Relaxed structures: Co2Fe

A uniaxial stress strained Co2Fe along [010]. Positive strain is tensile. Indices refer to the conventional cell of the ordered crystal (C2/c). On the hexagonal axes of the simpler crystal in which Co and Fe aren't told apart, [010] is of the type <10-10>. The atoms and the rest of the lattice relaxed, so that the only stress is the imposed one.

Co2Fe (C2/c), -1.2% uniaxial strain along [010], spin-polarized, relaxed in PBEsol:
{"group": "C2/c", "cell": {"a": 7.378, "b": 4.256, "c": 4.77, "beta": 121.37}, "sites": [["Co", "8f", 0.1666, 0.087, 0.2508], ["Fe", "4e", 0, 0.4085, 0.75]]}

Co2Fe (C2/c), +1.2% uniaxial strain along [010], spin-polarized, relaxed in PBEsol:
{"group": "C2/c", "cell": {"a": 7.283, "b": 4.36, "c": 4.75, "beta": 121.42}, "sites": [["Co", "8f", 0.1683, 0.0919, 0.2531], ["Fe", "4e", 0, 0.3993, 0.75]]}

Co2Fe (C2/c), +2.4% uniaxial strain along [010], spin-polarized, relaxed in PBEsol:
{"group": "C2/c", "cell": {"a": 7.245, "b": 4.411, "c": 4.744, "beta": 121.56}, "sites": [["Co", "8f", 0.1692, 0.0936, 0.2543], ["Fe", "4e", 0, 0.3957, 0.75]]}

Co2Fe (C2/c), +2.4% uniaxial strain along [010], other dimensions held, spin-polarized, relaxed in PBEsol:
{"group": "C2/c", "cell": {"a": 7.325, "b": 4.411, "c": 4.76, "beta": 121.36}, "sites": [["Co", "8f", 0.1689, 0.0929, 0.7539], ["Fe", "4e", 0, 0.3966, 0.25]]}
